Relaxed structures: Ga3AlP4

In Ga3AlP4, one Al atom in 4 was replaced by Ge, In or Pb. All runs used one cell of 32 atoms, in which the atoms and the lattice relaxed.

Ga3AlP4 (I212121), relaxed in r2SCAN:
{"group": "I2_12_12_1", "cell": {"a": 5.461, "b": 5.462, "c": 21.817}, "sites": [["Al", "4c", 0, 0.25, 0.8126], ["Ga", "4c", 0, 0.25, 0.0624], ["Ga", "4c", 0, 0.25, 0.3127], ["Ga", "4c", 0, 0.25, 0.5622], ["P", "4a", 0.2497, 0, 0.25], ["P", "4b", 0.25, 0.0005, 0], ["P", "8d", 0.2498, 0.4997, 0.6248]]}

Ga3AlP4 (I212121), relaxed in PBEsol:
{"group": "I2_12_12_1", "cell": {"a": 5.451, "b": 5.452, "c": 21.761}, "sites": [["Al", "4c", 0, 0.25, 0.8126], ["Ga", "4c", 0, 0.25, 0.0625], ["Ga", "4c", 0, 0.25, 0.3128], ["Ga", "4c", 0, 0.25, 0.5622], ["P", "4a", 0.2491, 0, 0.25], ["P", "4b", 0.25, 0.0007, 0], ["P", "8d", 0.2499, 0.4993, 0.6247]]}

Ge substituting for Al in Ga3AlP4 (I212121), 1 in 4, relaxed in r2SCAN:
32
Lattice="-5.4725 5.4673 0 -5.5099 -5.5047 0 2.755 2.7524 10.8223" pbc="T T T"
P -6.875 -2.767 0.007
P -9.608 -0.033 0.007
P -4.127 -0.006 0
P -6.846 2.711 0
Al -5.497 -1.398 1.352
Ga -8.243 1.346 1.354
Ga -2.73 1.359 1.354
Al -5.476 4.103 1.352
P -4.126 -2.753 2.715
P -6.862 -0.019 2.701
P -1.374 -0.009 2.715
P -4.111 2.724 2.701
Ga -2.75 -1.381 4.067
Ga -5.487 1.353 4.052
Ga 0.005 1.372 4.061
Ga -2.732 4.105 4.057
P -4.122 -0.015 5.417
P -6.852 2.72 5.417
P -1.358 2.737 5.421
P -4.105 5.473 5.421
Ga -5.497 -1.386 6.762
Ga -8.226 1.341 6.755
Ga -2.747 1.365 6.755
Ga -5.476 4.092 6.762
P -4.085 -2.721 8.122
P -6.863 -0.02 8.119
P -1.416 -0.041 8.122
P -4.11 2.726 8.119
Ge 0.005 1.372 9.425
Ga -2.732 4.105 9.442
Ga -2.75 -1.381 9.492
Al -5.487 1.353 9.469

Ge substituting for Al in Ga3AlP4 (I212121), 1 in 4, relaxed in PBEsol:
32
Lattice="-5.4785 5.473 0 -5.4785 -5.473 0 2.7393 2.7365 10.8006" pbc="T T T"
P -6.851 -2.739 0.001
P -9.584 0.003 0.001
Al -5.484 -1.37 1.353
Ga -8.224 1.368 1.356
Ga -2.733 1.369 1.356
Al -5.473 4.107 1.353
P -4.104 -2.731 2.702
P -6.847 0.008 2.701
P -1.375 -0.006 2.702
P -4.11 2.729 2.701
Ga 0 1.368 4.045
Ga -2.739 -1.368 4.063
Ga -5.478 1.368 4.058
Ga -2.739 4.105 4.051
P -4.109 -0.004 5.409
P -6.848 2.741 5.409
P -1.363 2.735 5.398
P -4.116 5.474 5.398
Ga -5.484 -1.37 6.75
Ga -8.218 1.361 6.741
Ga -2.739 1.376 6.741
Ga -5.473 4.106 6.75
P -4.082 -2.717 8.1
P -6.85 0.002 8.093
P -1.396 -0.02 8.1
P -4.107 2.734 8.093
Al -5.478 1.368 9.448
Ge 0 1.368 9.448
Ga -2.739 4.105 9.421
Ga -2.739 -1.368 9.472
P -1.391 2.762 10.799
P -4.087 5.447 10.799

In substituting for Al in Ga3AlP4 (I212121), 1 in 4, relaxed in r2SCAN:
32
Lattice="-5.487 5.4887 0 -5.4877 -5.4894 0 2.7439 2.7447 10.9587" pbc="T T T"
P -4.182 0.069 0.092
P -6.793 2.675 0.092
Al -5.512 -1.38 1.395
Ga -8.237 1.343 1.398
Ga -2.738 1.401 1.398
Al -5.463 4.124 1.395
P -4.117 -2.749 2.744
P -1.371 0.004 2.744
P -6.882 -0.025 2.766
P -4.093 2.769 2.766
Ga -2.744 -1.372 4.106
Ga -5.487 1.372 4.071
Ga 0 1.372 4.118
Ga -2.743 4.117 4.155
P -4.131 0.013 5.441
P -6.843 2.731 5.441
P -1.365 2.74 5.493
P -4.122 5.493 5.493
Ga -5.486 -1.347 6.824
Ga -8.206 1.375 6.82
Ga -2.768 1.369 6.82
Ga -5.489 4.09 6.824
P -4.048 -2.679 8.132
P -1.439 -0.066 8.132
P -6.861 0.001 8.216
P -4.113 2.742 8.216
Ga -2.744 -1.372 9.577
Al -5.487 1.372 9.586
In 0 1.372 9.59
Ga -2.743 4.117 9.591
P -4.113 -0.003 10.952
P -6.861 2.747 10.952

In substituting for Al in Ga3AlP4 (I212121), 1 in 4, relaxed in PBEsol:
32
Lattice="-5.475 5.4772 0 -5.4757 -5.4779 0 2.7378 2.739 10.9277" pbc="T T T"
P -4.171 0.071 0.09
P -6.779 2.668 0.09
Al -5.5 -1.379 1.391
Ga -8.22 1.34 1.394
Ga -2.731 1.398 1.394
Al -5.451 4.117 1.391
P -4.105 -2.744 2.738
P -1.37 0.005 2.738
P -6.869 -0.025 2.759
P -4.082 2.763 2.759
Ga -2.738 -1.37 4.097
Ga -5.475 1.369 4.058
Ga 0 1.369 4.105
Ga -2.737 4.108 4.147
P -4.123 0.013 5.426
P -6.827 2.725 5.426
P -1.36 2.734 5.478
P -4.114 5.482 5.478
Ga -5.474 -1.344 6.806
Ga -8.188 1.372 6.799
Ga -2.762 1.367 6.799
Ga -5.477 4.082 6.806
P -4.04 -2.674 8.11
P -1.436 -0.065 8.11
P -4.102 2.737 8.191
P -1.373 5.479 8.191
Ga -2.738 -1.37 9.55
Al -5.475 1.369 9.558
In 0 1.369 9.564
Ga -2.737 4.108 9.561
P -4.104 -0.006 10.921
P -6.847 2.745 10.921

Pb substituting for Al in Ga3AlP4 (I212121), 1 in 4, relaxed in r2SCAN:
32
Lattice="-5.5034 5.5033 0 -5.5119 -5.5117 0 2.7559 2.7559 11.0109" pbc="T T T"
P -6.887 -2.758 0
P -9.638 -0.009 0
P -4.262 0.131 0.169
P -6.751 2.614 0.169
Al -5.552 -1.39 1.423
Ga -8.27 1.322 1.426
Ga -2.743 1.424 1.426
Al -5.461 4.135 1.423
P -4.137 -2.764 2.76
P -6.927 -0.05 2.797
P -1.373 0.006 2.76
P -4.086 2.795 2.797
Ga -5.507 1.373 4.046
Ga -2.755 -1.379 4.121
Ga 0.001 1.377 4.145
Ga -2.751 4.129 4.212
P -4.161 0.025 5.43
P -6.852 2.721 5.43
P -1.363 2.743 5.539
P -4.139 5.514 5.539
Ga -5.5 -1.329 6.835
Ga -8.209 1.38 6.83
Ga -2.804 1.366 6.83
Ga -5.513 4.074 6.835
P -3.971 -2.597 8.092
P -1.539 -0.161 8.092
P -6.884 -0.001 8.254
P -4.13 2.746 8.254
Al -5.507 1.373 9.631
Pb 0.001 1.377 9.603
Ga -2.751 4.129 9.629
Ga -2.755 -1.379 9.657

Pb substituting for Al in Ga3AlP4 (I212121), 1 in 4, relaxed in PBEsol:
32
Lattice="-5.4902 5.4902 0 -5.498 -5.498 0 2.749 2.749 10.9789" pbc="T T T"
P -6.871 -2.752 0.002
P -9.613 -0.007 0.002
P -4.251 0.134 0.164
P -6.735 2.606 0.164
Al -5.538 -1.387 1.419
Ga -8.251 1.319 1.423
Ga -2.735 1.42 1.423
Al -5.449 4.126 1.419
P -4.124 -2.757 2.753
P -6.912 -0.049 2.79
P -1.373 0.006 2.753
P -4.074 2.788 2.79
Ga -5.493 1.37 4.03
Ga -2.748 -1.375 4.112
Ga 0.001 1.374 4.131
Ga -2.744 4.119 4.205
P -4.152 0.025 5.414
P -6.834 2.715 5.414
P -1.357 2.735 5.524
P -4.131 5.502 5.524
Ga -5.486 -1.326 6.815
Ga -8.189 1.377 6.809
Ga -2.797 1.363 6.809
Ga -5.5 4.065 6.815
P -3.958 -2.589 8.072
P -1.538 -0.162 8.072
P -6.868 -0.001 8.226
P -4.118 2.74 8.226
Ga -2.748 -1.375 9.639
Al -5.493 1.37 9.602
Pb 0.001 1.374 9.574
Ga -2.744 4.119 9.591
